Relaxed structures: GaN

In GaN, one Ga atom in 18 was replaced by Mg, Mn or Sn. All runs used one cell of 36 atoms, in which the atoms and the lattice relaxed.

Mg substituting for Ga in GaN (P63mc), 1 in 18, relaxed in PBEsol (VASP):
{"group": "R3m", "cell": {"a": 9.564, "c": 15.592}, "sites": [["Ga", "3a", 0, 0, 0.61], ["Ga", "3a", 0, 0, 0.9446], ["Ga", "9b", 0.1093, 0.5546, 0.778], ["Ga", "9b", 0.1104, 0.2209, 0.4449], ["Ga", "9b", 0.1111, 0.5555, 0.4441], ["Ga", "18c", 0, 0.3344, 0.944], ["Mg", "3a", 0, 0, 0.2771], ["N", "3a", 0, 0, 0.0701], ["N", "3a", 0, 0, 0.4084], ["N", "3a", 0, 0, 0.7361], ["N", "9b", 0.1008, 0.5504, 0.9008], ["N", "9b", 0.11, 0.555, 0.2371], ["N", "9b", 0.111, 0.222, 0.903], ["N", "18c", 0.0007, 0.3337, 0.4027]]}
